Relaxed structures: Mo3ReS8

The amount of Cl in Mo3ReS8 was varied, by putting it in place of one S atom (site 1 of 4) in cells of 24 and 12 atoms. In each cell the atoms and the lattice relaxed.

Cl substituting for S (site 1 of 4) in Mo3ReS8 (Pmm2), 6.25% Cl, relaxed in PBE+D3(BJ) (GPAW):
24
Lattice="6.2511 0 0 -3.1255 0.0015 -5.4457 0 12.0725 -0.0035" pbc="T T T"
Mo -1.571 12.063 -4.554
Mo 1.571 12.063 -4.554
S -1.565 4.399 -4.538
S 1.565 4.399 -4.538
S -1.563 7.677 -4.536
S 1.563 7.677 -4.536
Mo 0 6.037 -3.735
Mo 3.126 6.039 -3.731
S 3.126 10.486 -3.655
S 3.126 1.565 -3.627
Cl 0 1.696 -3.635
S 0 10.508 -3.632
S 0 4.525 -1.814
S 3.126 4.51 -1.823
S 0 7.548 -1.814
S 3.126 7.558 -1.824
Mo 0 12.058 -1.802
Mo 3.126 12.055 -1.82
S 1.566 1.568 -0.912
S 4.685 1.568 -0.912
S 1.549 10.479 -0.903
S 4.702 10.479 -0.903
Re 1.574 6.038 -0.8
Re 4.677 6.038 -0.8

Cl substituting for S (site 1 of 4) in Mo3ReS8 (Pmm2), 12.5% Cl, relaxed in PBE+D3(BJ) (GPAW):
12
Lattice="3.1336 0 0 0 -0.0072 5.4203 0 -12.1956 0.0167" pbc="T T T"
S 1.567 -7.71 0.891
S 1.567 -4.45 0.902
Mo 1.567 -0.061 0.97
Mo 0 -6.083 1.713
S 0 -1.643 1.774
Cl 0 -10.445 1.859
S 0 -7.612 3.611
S 0 -4.56 3.609
Mo 0 -0.062 3.571
S 1.567 -10.709 4.555
Re 1.567 -6.082 4.601
S 1.567 -1.605 4.551
